Magnetic moments of HoFe6Sn4Ge2 (P6/mmm)

The starting structure is Materials Project mp-1212093.

Method
VASP relaxed the atoms and the lattice in PBE, with PBE PAW potentials (Fe_pv, Ge_d, Sn_d, Ho_3), a 520 eV cutoff, Gaussian smearing of 0.1 eV and 6×6×3 k-points along the computed cell's own vectors. The spins are collinear and spin–orbit coupling is left out, so no moment has an orbital part. An atom's moment is the part within a sphere round it, so the atoms' moments needn't add up to the cell's. In a test, such moments on V to Ni lay typically 0.2 to 0.4 μB from measured ordered moments. In a test, a search of spin orders like the one below ended with antiparallel spins for three in four known antiferromagnets, and with parallel ones for seven in eight ferromagnets.

Computing times, on virtual CPUs of a shared Intel Xeon server
Method | k-points | Work | Runs | Total CPU time
PBE (VASP) | 6×6×3 | 1 cell of 13 atoms, relaxed | 5 | 3.9 h
A total includes any relaxation, mostly from another method's geometry, and further runs for band edges, spin states, other properties or references, whose cells and meshes can differ.

The 4f electrons of Ho are frozen in the core, as in Ho³⁺, so no computed moment includes theirs. By Hund's rules the free ion has 10 μB, from spin and orbit together, and a crystal's field can lower that. The PBE formation energy is against the pure elements, each relaxed by the same method, and has no fitted corrections. In a test on known compounds, such values lay typically 0.05 eV per atom from measured enthalpies, and over 0.18 in one case of ten. It doesn't show whether the crystal is stable against other compounds.

Results
Net spin moment of the 13-atom cell, without the 4f electrons of Ho: PBE gives 12.41 μB
Formation energy: PBE gives −0.183 eV/atom
Volume: PBE gives 16.28 Å³ per atom

In PBE the state given has parallel spins, and no gap or one of under 0.1 eV. Its spins started with sizes of 3 μB on Fe. The crystal was first relaxed from a start with parallel spins, and two other patterns of signs were then tried at that geometry. The first state is the one given. The nearest other had antiparallel spins that cancel, and lay 6 meV per atom of Fe above it. So small a difference leaves the true order open. The relaxation kept the symmetry of the atoms and their starting spins. Any distortions of under 0.02 Å were then averaged out.

Structure
The crystal is hexagonal, P6/mmm (No. 191), with a = 5.290 Å, c = 8.730 Å. These and the sites are of the conventional cell, and the computed one has 13 atoms.

Element | Site | Position | Spin moment in PBE, without the 4f electrons of Ho (μB)
Fe | 6i | 0, 1/2, 0.2318 | 2.20
Ge | 2c | 1/3, 2/3, 0 | −0.07
Sn | 2d | 1/3, 2/3, 1/2 | −0.05
Sn | 2e | 0, 0, 0.3355 | −0.08
Ho | 1a | 0, 0, 0 | −0.18